Magnetic moments of NaMnP2O7 (P-1)

The starting structure is Materials Project mp-1192230.

VASP relaxed the atoms and the lattice in PBE+U, with PBE PAW potentials (O, Na_pv, P, Mn_pv), a 520 eV cutoff, Gaussian smearing of 0.05 eV, U = 3.9 eV on Mn d and 4×4×4 k-points along the computed cell's own vectors. r2SCAN was run once at that geometry, with no U, from the same starting spins. The spins are collinear and spin–orbit coupling is left out, so no moment has an orbital part. An atom's moment is the part within a sphere round it, so the atoms' moments needn't add up to the cell's. In a test, such moments on V to Ni lay typically 0.2 to 0.4 μB from measured ordered moments. In a test, a search of spin orders like the one below ended with antiparallel spins for three in four known antiferromagnets, and with parallel ones for seven in eight ferromagnets.

Computing times, on virtual CPUs of a shared server
Method | k-points | Work | Runs | Total CPU time
PBE+U (VASP) | 4×4×4 | 1 cell of 22 atoms, relaxed | 3 | 2.1 h
r2SCAN (VASP) | 4×4×4 | 1 cell of 22 atoms, fixed geometry | 1 | 70 min
A total includes any relaxation, mostly from another method's geometry, and further runs for band edges, spin states, other properties or references, whose cells and meshes can differ.

The PBE+U formation energy is against the pure elements, each relaxed by the same method but with no U on Mn. It includes the fitted corrections of Wang et al. (2021) that the Materials Project uses: −0.687 eV for each O and −1.668 eV for each Mn. In a test on known compounds, such values lay typically 0.05 eV per atom from measured enthalpies, and over 0.18 in one case of ten. It doesn't show whether the crystal is stable against other compounds.

The crystal is triclinic (P-1). Its 22-atom cell in fractional coordinates:
a, b, c = 6.364, 6.783, 6.8 Å; α, β, γ = 87.36°, 81.93°, 65.93°
O 0.7684 0.5274 0.4138
O 0.2316 0.4726 0.5862
O 0.7788 0.7815 0.6718
O 0.2212 0.2185 0.3282
O 0.6575 0.4713 0.7803
O 0.3425 0.5287 0.2197
O 0.3926 0.8446 0.051
O 0.6074 0.1554 0.949
O 0.0404 0.8982 0.3153
O 0.9596 0.1018 0.6847
O 0.068 0.7389 0.9762
O 0.932 0.2611 0.0238
O 0.3981 0.7961 0.6112
O 0.6019 0.2039 0.3888
Na 0.6881 0.8669 0.1693
Na 0.3119 0.1331 0.8307
P 0.2098 0.7665 0.128
P 0.7902 0.2335 0.872
P 0.6549 0.6444 0.6167
P 0.3451 0.3556 0.3833
Mn 0.0903 0.7788 0.6569
Mn 0.9097 0.2212 0.3431

Spin moments in μB, in the same order of atoms:
PBE+U: −0.02 −0.02 −0.03 −0.03 0.00 0.00 0.00 0.00 −0.01 −0.01 0.04 0.04 −0.03 −0.03 0.00 0.00 0.01 0.01 0.01 0.01 3.92 3.92
r2SCAN: 0.00 0.00 −0.01 −0.01 0.00 0.00 0.00 0.00 0.01 0.01 0.06 0.06 −0.01 −0.01 0.00 0.00 0.01 0.01 0.01 0.01 3.80 3.80

Net spin moment of the 22-atom cell: PBE+U gives 8.00 μB, r2SCAN gives 8.00 μB
Formation energy: PBE+U gives −2.542 eV/atom
Volume: PBE+U gives 12.06 Å³ per atom

In PBE+U the state given has parallel spins, and a gap at the computed k-points. Its spins started with sizes of 5 μB on Mn. The crystal was first relaxed from a start with parallel spins, and one other pattern of signs was then tried at that geometry. The first state is the one given. The other had antiparallel spins that cancel, and lay 5 meV per atom of Mn above it. So small a difference leaves the true order open. The relaxation kept the symmetry of the atoms and their starting spins. Any distortions of under 0.02 Å were then averaged out.